Relaxed structures: Ta5Mo2

In Ta5Mo2, every Mo atom was replaced by Cr, Mn or W. Each began in the structure of Ta5Mo2, and the atoms and the lattice relaxed within its symmetry.

Ta5Mo2 (C2/m), relaxed in PBEsol (our DFT code):
{"group": "C2/m", "cell": {"a": 10.258, "b": 3.218, "c": 7.254, "beta": 98.84}, "sites": [["Mo", "4i", 0.0707, 0.5, 0.7173], ["Ta", "2a", 0, 0, 0], ["Ta", "4i", 0.1363, 0, 0.4321], ["Ta", "4i", 0.2229, 0.5, 0.1502]]}

Ta5Mo2 (C2/m), relaxed in vdW-DF3-opt2 (Quantum ESPRESSO):
{"group": "C2/m", "cell": {"a": 10.295, "b": 3.227, "c": 7.277, "beta": 98.8}, "sites": [["Mo", "4i", 0.0707, 0.5, 0.7172], ["Ta", "2a", 0, 0, 0], ["Ta", "4i", 0.1364, 0, 0.4321], ["Ta", "4i", 0.2227, 0.5, 0.1501]]}

Ta5Mo2 (C2/m), relaxed in r2SCAN+rVV10 (our DFT code):
{"group": "C2/m", "cell": {"a": 10.299, "b": 3.232, "c": 7.289, "beta": 98.91}, "sites": [["Mo", "4i", 0.0705, 0.5, 0.7178], ["Ta", "2a", 0, 0, 0], ["Ta", "4i", 0.1359, 0, 0.4326], ["Ta", "4i", 0.2241, 0.5, 0.1512]]}

Ta5Mo2 (C2/m), relaxed in HSE06 (our DFT code):
{"group": "C2/m", "cell": {"a": 10.327, "b": 3.239, "c": 7.303, "beta": 98.99}, "sites": [["Mo", "4i", 0.0699, 0.5, 0.7183], ["Ta", "2a", 0, 0, 0], ["Ta", "4i", 0.135, 0, 0.4335], ["Ta", "4i", 0.2268, 0.5, 0.153]]}

Ta5Mo2 (C2/m), relaxed in vdW-DF-cx (SIESTA):
{"group": "C2/m", "cell": {"a": 10.286, "b": 3.225, "c": 7.263, "beta": 98.71}, "sites": [["Mo", "4i", 0.0707, 0.5, 0.7172], ["Ta", "2a", 0, 0, 0], ["Ta", "4i", 0.1366, 0, 0.4321], ["Ta", "4i", 0.2224, 0.5, 0.1498]]}

Ta5Cr2 (C2/m), relaxed in PBEsol (our DFT code):
{"group": "C2/m", "cell": {"a": 10.086, "b": 3.13, "c": 7.123, "beta": 99.63}, "sites": [["Cr", "4i", 0.0695, 0.5, 0.7166], ["Ta", "2a", 0, 0, 0], ["Ta", "4i", 0.1316, 0, 0.4336], ["Ta", "4i", 0.2274, 0.5, 0.1538]]}

Ta5Cr2 (C2/m), relaxed in r2SCAN+rVV10 (our DFT code):
{"group": "C2/m", "cell": {"a": 10.142, "b": 3.14, "c": 7.153, "beta": 99.67}, "sites": [["Cr", "4i", 0.069, 0.5, 0.7172], ["Ta", "2a", 0, 0, 0], ["Ta", "4i", 0.131, 0, 0.4338], ["Ta", "4i", 0.229, 0.5, 0.1551]]}

Ta5Mn2 (C2/m), relaxed in PBEsol (our DFT code):
{"group": "C2/m", "cell": {"a": 10.104, "b": 3.099, "c": 7.037, "beta": 98.78}, "sites": [["Mn", "4i", 0.0699, 0.5, 0.7158], ["Ta", "2a", 0, 0, 0], ["Ta", "4i", 0.1322, 0, 0.434], ["Ta", "4i", 0.2252, 0.5, 0.1528]]}

Ta5Mn2 (C2/m), relaxed in r2SCAN+rVV10 (our DFT code):
{"group": "C2/m", "cell": {"a": 10.167, "b": 3.104, "c": 7.068, "beta": 98.86}, "sites": [["Mn", "4i", 0.0693, 0.5, 0.7157], ["Ta", "2a", 0, 0, 0], ["Ta", "4i", 0.1318, 0, 0.4343], ["Ta", "4i", 0.2265, 0.5, 0.1537]]}

Ta5W2 (C2/m), relaxed in PBEsol (our DFT code):
{"group": "C2/m", "cell": {"a": 10.26, "b": 3.234, "c": 7.265, "beta": 98.75}, "sites": [["Ta", "2a", 0, 0, 0], ["Ta", "4i", 0.1375, 0, 0.4311], ["Ta", "4i", 0.2215, 0.5, 0.1487], ["W", "4i", 0.0708, 0.5, 0.7167]]}

Ta5W2 (C2/m), relaxed in vdW-DF3-opt2 (Quantum ESPRESSO):
{"group": "C2/m", "cell": {"a": 10.295, "b": 3.244, "c": 7.287, "beta": 98.74}, "sites": [["Ta", "2a", 0, 0, 0], ["Ta", "4i", 0.1376, 0, 0.431], ["Ta", "4i", 0.2213, 0.5, 0.1486], ["W", "4i", 0.0708, 0.5, 0.7167]]}

Ta5W2 (C2/m), relaxed in r2SCAN+rVV10 (our DFT code):
{"group": "C2/m", "cell": {"a": 10.297, "b": 3.248, "c": 7.29, "beta": 98.77}, "sites": [["Ta", "2a", 0, 0, 0], ["Ta", "4i", 0.1371, 0, 0.4316], ["Ta", "4i", 0.2224, 0.5, 0.1496], ["W", "4i", 0.0707, 0.5, 0.7171]]}

Ta5W2 (C2/m), relaxed in HSE06 (our DFT code):
{"group": "C2/m", "cell": {"a": 10.337, "b": 3.254, "c": 7.317, "beta": 98.95}, "sites": [["Ta", "2a", 0, 0, 0], ["Ta", "4i", 0.1364, 0, 0.432], ["Ta", "4i", 0.2246, 0.5, 0.1509], ["W", "4i", 0.0702, 0.5, 0.7176]]}

Ta5W2 (C2/m), relaxed in vdW-DF-cx (SIESTA):
{"group": "C2/m", "cell": {"a": 10.288, "b": 3.241, "c": 7.273, "beta": 98.6}, "sites": [["Ta", "2a", 0, 0, 0], ["Ta", "4i", 0.1379, 0, 0.4311], ["Ta", "4i", 0.2208, 0.5, 0.1481], ["W", "4i", 0.0708, 0.5, 0.7165]]}

Ta5Cr2 (C2/m), held on the lattice of Ta5Mo2, relaxed in r2SCAN (our DFT code):
{"group": "C2/m", "cell": {"a": 10.328, "b": 3.241, "c": 7.311, "beta": 98.93}, "sites": [["Cr", "4i", 0.0692, 0.5, 0.7177], ["Ta", "2a", 0, 0, 0], ["Ta", "4i", 0.1311, 0, 0.4345], ["Ta", "4i", 0.23, 0.5, 0.1561]]}

Ta5Cr2 (C2/m), held on the lattice of Ta5Mo2, relaxed in PBEsol (our DFT code):
{"group": "C2/m", "cell": {"a": 10.258, "b": 3.217, "c": 7.254, "beta": 98.84}, "sites": [["Cr", "4i", 0.0699, 0.5, 0.7171], ["Ta", "2a", 0, 0, 0], ["Ta", "4i", 0.1319, 0, 0.4341], ["Ta", "4i", 0.2277, 0.5, 0.1544]]}

Ta5Cr2 (C2/m), held on the lattice of Ta5Mo2, relaxed in r2SCAN+rVV10 (our DFT code):
{"group": "C2/m", "cell": {"a": 10.298, "b": 3.232, "c": 7.29, "beta": 98.92}, "sites": [["Cr", "4i", 0.0692, 0.5, 0.7176], ["Ta", "2a", 0, 0, 0], ["Ta", "4i", 0.1312, 0, 0.4344], ["Ta", "4i", 0.2298, 0.5, 0.1559]]}
